Computed properties of CoPdSb2 (P-3m1)

The starting structure is a calculated one, made by putting other elements into a structure from the Materials Project or the Crystallography Open Database and relaxing it with the learned potential PET-OMat.

How was it computed?
Our DFT code relaxed the cell in r2SCAN, with our DFT code's soft PAW datasets, plane waves to 500 eV, Gaussian smearing of 0.1 eV. That geometry also served for the hybrid HSE06 (our DFT code). A copy was also relaxed with PBEsol (our DFT code) and the machine-learned potential PET-OMat-S.

Computing times, on virtual CPUs of a shared AMD EPYC server
Method | k-points | One run
r2SCAN (our DFT code) | 10×10×7 | 37 s on 1 CPU
r2SCAN (VASP) | 10×10×7 | not given
PBEsol (our DFT code) | 10×10×7 | 25 s on 1 CPU
rMS-RPBEl (VASP) | 10×10×7 | not given
r2SCAN+rVV10 (our DFT code) | 10×10×7 | 30 s on 1 CPU
HSE06 (our DFT code) | 10×10×7 | 33 s on 6 CPUs
HISS (our DFT code) | 10×10×7 | 51 s on 6 CPUs
PET-OMat-S | n/a | under 1 s on 1 CPU
PBEsol+DMFT (w2dynamics) | 10×10×6 | not given
One run is the wall time to compute the 4-atom cell from scratch, at fixed geometry with those k-points, plus any analysis of its bands, orbitals and charges, which differs between methods. DMFT's k-points and times are for primitive cells, which can have fewer atoms, and one run covers its bands and all the iterations of its loop.

The properties listed below are for a state with no moment on Co. The Fermi velocity is from interpolated bands, which at times puts it 10 to 20% too low. HSE06 tends to make a metal's bands too wide and its moments too large, so a GGA is often nearer to measurement. The density of states is a broadened average over interpolated bands, and can be 20% or more from the value at the Fermi level itself.

Where are the atoms?
The crystal is trigonal (P-3m1). Its primitive cell in extended XYZ format, in Å:
4
Lattice="3.9755 0 0 -1.9878 3.4429 0 0 0 5.3881" pbc="T T T"
Co 0 0 0
Pd 0 0 2.694
Sb 0 2.295 1.165
Sb 1.988 1.148 4.223

What does the calculation predict?
Property | r2SCAN | HSE06 | PBEsol | PET-OMat-S
Formation energy (eV/atom) | −0.225 | n/a | −0.318 | −0.282
Volume per atom (Å³) | 18.44 | n/a | 18.06 | 18.86
Bulk modulus (GPa) | n/a | n/a | 136 | 115
Density of states at E_F (states/eV per atom) | 0.57 | 0.42 | 0.60 | n/a
Shear modulus (GPa) | n/a | n/a | 53 | 43
Debye temperature from elasticity (K) | n/a | n/a | 302 | 273
Highest phonon at Γ (cm⁻¹) | n/a | n/a | 255 | 228
Mean Fermi velocity (10⁵ m/s) | 5.3 | 7.3 | 5.1 | n/a

It has no band gap in r2SCAN. It has none in HSE06 or HISS either. Dynamical mean-field theory (PBEsol+DMFT in w2dynamics; U = 7.3 eV and J = 0.88 eV on Co d; U = 5.1 eV and J = 0.7 eV on Pd d; a static U of 2 eV on Sb p) describes the paramagnet at 600 K. Such results depend on U and J, and some true Mott insulators stay metals. The paramagnet is a Fermi liquid. It has a mass enhancement of 1.3 and no large unscreened d moment.

What is known of its stability?
At 0 K, PBEsol finds no imaginary vibration at the zone centre.